Crystal record: Zr4MoGe3 (I4/mcm)

This crystal was derived from Nb4MoGe3 (I4/mcm) by replacing Nb by Zr.

How was it computed?
We optimised the atoms and lattice with plane-wave r2SCAN, keeping the symmetry. For comparison we relaxed it with the hybrid HSE06 and PBEsol.

Computing times, on virtual CPUs of a shared AMD EPYC server
Method | k-points | One run
r2SCAN | 7×7×7 | 2.2 min on 1 CPU
PBEsol | 7×7×7 | 95 s on 1 CPU
HSE06 | 7×7×7 | 55 s on 16 CPUs
One run is the wall time to compute the 16-atom cell from scratch, at fixed geometry with those k-points, plus any analysis of its bands, orbitals and charges, which differs between methods.

HSE06 tends to make a metal's bands too wide and its moments too large, so a GGA is often nearer to measurement. The density of states is a broadened average over interpolated bands, and can be 20% or more from the value at the Fermi level itself.

Where are the atoms?
The crystal is tetragonal (I4/mcm). Its primitive cell in POSCAR format:
Zr4MoGe3
1.0
-5.2778 5.2778 2.653
5.2778 -5.2778 2.653
5.2778 5.2778 -2.653
Ge Zr Mo
6 8 2
Direct
0.75 0.75 0
0.25 0.25 0
0.1548 0.6548 0.8096
0.8452 0.3452 0.1904
0.6548 0.8452 0.5
0.3452 0.1548 0.5
0.7201 0.58 0.3001
0.2799 0.42 0.6999
0.58 0.2799 0.8599
0.42 0.7201 0.1401
0.7799 0.08 0.8599
0.2201 0.92 0.1401
0.92 0.7799 0.6999
0.08 0.2201 0.3001
0.25 0.75 0.5
0.75 0.25 0.5

What does the calculation predict?
Property | r2SCAN | HSE06 | PBEsol
Formation energy (eV/atom) | −0.761 | −0.790 | −0.778
Volume per atom (Å³) | 18.47 | 18.29 | 17.99
Bulk modulus (GPa) | 148 | n/a | 152
Density of states within 0.4 eV of E_F (states/eV per atom) | 0.55 | 0.40 | 0.62
Shear modulus (GPa) | 73 | n/a | 74
Debye temperature from elasticity (K) | 389 | n/a | 389

It has no band gap in r2SCAN, and the states at the Fermi level are mainly Zr d. It has none in HSE06 either.

What is known of its stability?
At 0 K, PBEsol finds no imaginary vibration at the zone centre.